Crystal record: ZrWAs2O2 (Cm)

ZrWAs2O2 was modelled from ZrWP2O2 (Cm; itself made from TaNO by substitution) by replacing P by As.

We optimised the atoms and lattice with plane-wave PBE, keeping the symmetry.

Computing times, on virtual CPUs of a shared Intel Xeon (Granite Rapids) server
Method | k-points | One run
PBE | 9×9×5 | 3.2 min on 8 CPUs
r2SCAN | 9×9×5 | 9.5 min on 2 CPUs
One run is the wall time to compute the 12-atom cell from scratch, at fixed geometry with those k-points, plus any analysis of its bands, orbitals and charges, which differs between methods.

A machine-learned potential finds that this structure, once disturbed, distorts and gains at least 42 meV per atom.

data_ZrWAs2O2
_symmetry_space_group_name_H-M 'Cm'
_symmetry_Int_Tables_number 8
_cell_length_a 17.989
_cell_length_b 3.764
_cell_length_c 7.514
_cell_angle_alpha 90
_cell_angle_beta 107.28
_cell_angle_gamma 90
loop_
_atom_site_label
_atom_site_fract_x
_atom_site_fract_y
_atom_site_fract_z
O1 0.6981 0 0.5453
O2 0.3369 0 0.4832
O3 0.9154 0 0.7071
O4 0.1056 0 0.2571
As1 0.737 0 0.1634
As2 0.2965 0 0.8691
As3 0.4309 0 0.0725
As4 0.557 0 0.7578
Zr1 0.585 0 0.1353
Zr2 0.2246 0 0.4604
W1 0.4156 0 0.7187
W2 0.6973 0 0.8302

Method | Formation energy (eV/atom) | Volume per atom (Å³)
PBE | −1.177 | 20.24

It has no band gap in PBE. The machine-learned potential MACE-MPA-0 has no result, as it relaxes the parent to another structure.